Relaxed structures: HfFe6Ge6

Biaxial strain was applied to HfFe6Ge6 in the (10-10) plane. Positive strain is tensile. The atoms and the rest of the lattice relaxed, so that the only stress is the imposed one.

HfFe6Ge6 (P6/mmm), spin-polarized, relaxed in PBEsol (GPAW):
{"group": "P6/mmm", "cell": {"a": 4.965, "c": 7.951}, "sites": [["Fe", "6i", 0, 0.5, 0.2488], ["Ge", "2c", "1/3", "2/3", 0], ["Ge", "2d", "1/3", "2/3", 0.5], ["Ge", "2e", 0, 0, 0.3412], ["Hf", "1a", 0, 0, 0]]}

HfFe6Ge6 (P6/mmm), -0.8% biaxial strain in the (10-10) plane, spin-polarized, relaxed in PBEsol (GPAW):
{"group": "Cmmm", "cell": {"a": 4.925, "b": 8.654, "c": 7.888}, "sites": [["Fe", "4l", 0, 0.5, 0.2485], ["Fe", "8m", 0.25, 0.25, 0.249], ["Ge", "4i", 0, 0.3332, 0], ["Ge", "4j", 0, 0.334, 0.5], ["Ge", "4k", 0, 0, 0.3414], ["Hf", "2a", 0, 0, 0]]}

HfFe6Ge6 (P6/mmm), -1.6% biaxial strain in the (10-10) plane, spin-polarized, relaxed in PBEsol (GPAW):
{"group": "Cmmm", "cell": {"a": 4.886, "b": 8.717, "c": 7.824}, "sites": [["Fe", "4l", 0, 0.5, 0.2482], ["Fe", "8m", 0.25, 0.25, 0.2492], ["Ge", "4i", 0, 0.3332, 0], ["Ge", "4j", 0, 0.335, 0.5], ["Ge", "4k", 0, 0, 0.3415], ["Hf", "2a", 0, 0, 0]]}

HfFe6Ge6 (P6/mmm), -2.4% biaxial strain in the (10-10) plane, spin-polarized, relaxed in PBEsol (GPAW):
{"group": "Cmmm", "cell": {"a": 4.846, "b": 8.798, "c": 7.761}, "sites": [["Fe", "4l", 0, 0.5, 0.2479], ["Fe", "8m", 0.25, 0.25, 0.2493], ["Ge", "4i", 0, 0.3337, 0], ["Ge", "4j", 0, 0.3364, 0.5], ["Ge", "4k", 0, 0, 0.3416], ["Hf", "2a", 0, 0, 0]]}

HfFe6Ge6 (P6/mmm), -2.4% biaxial strain in the (10-10) plane, other dimensions held, spin-polarized, relaxed in PBEsol (GPAW):
{"group": "Cmmm", "cell": {"a": 4.846, "b": 8.6, "c": 7.761}, "sites": [["Fe", "4l", 0, 0.5, 0.2482], ["Fe", "8m", 0.25, 0.25, 0.2491], ["Ge", "4i", 0, 0.3332, 0], ["Ge", "4j", 0, 0.3349, 0.5], ["Ge", "4k", 0, 0, 0.3418], ["Hf", "2a", 0, 0, 0]]}
